Relaxed structures: V2O3

Biaxial strain was applied to V2O3 in the (10-10) plane. Positive strain is tensile. The atoms and the rest of the lattice relaxed, so that the only stress is the imposed one.

V2O3 (R-3c), -1% biaxial strain in the (10-10) plane, spin-polarized, relaxed in PBEsol (VASP):
{"group": "C2/c", "cell": {"a": 8.371, "b": 4.733, "c": 5.473, "beta": 120.8}, "sites": [["O", "4e", 0, 0.0787, 0.75], ["O", "8f", 0.1633, 0.4113, 0.2515], ["V", "8f", 0.0894, 0.25, 0.5199]]}

V2O3 (R-3c), -2% biaxial strain in the (10-10) plane, spin-polarized, relaxed in PBEsol (VASP):
{"group": "C2/c", "cell": {"a": 8.472, "b": 4.685, "c": 5.457, "beta": 121.49}, "sites": [["O", "4e", 0, 0.0816, 0.75], ["O", "8f", 0.1638, 0.4097, 0.2538], ["V", "8f", 0.0887, 0.2502, 0.5205]]}

V2O3 (R-3c), -3% biaxial strain in the (10-10) plane, spin-polarized, relaxed in PBEsol (VASP):
{"group": "C2/c", "cell": {"a": 8.584, "b": 4.637, "c": 5.447, "beta": 122.27}, "sites": [["O", "4e", 0, 0.0846, 0.75], ["O", "8f", 0.1644, 0.4079, 0.2566], ["V", "8f", 0.088, 0.2505, 0.5213]]}

V2O3 (R-3c), -3% biaxial strain in the (10-10) plane, other dimensions held, spin-polarized, relaxed in PBEsol (VASP):
{"group": "C2/c", "cell": {"a": 8.28, "b": 4.637, "c": 5.37, "beta": 120.93}, "sites": [["O", "4e", 0, 0.0833, 0.75], ["O", "8f", 0.1649, 0.4115, 0.2518], ["V", "8f", 0.0891, 0.2501, 0.5189]]}
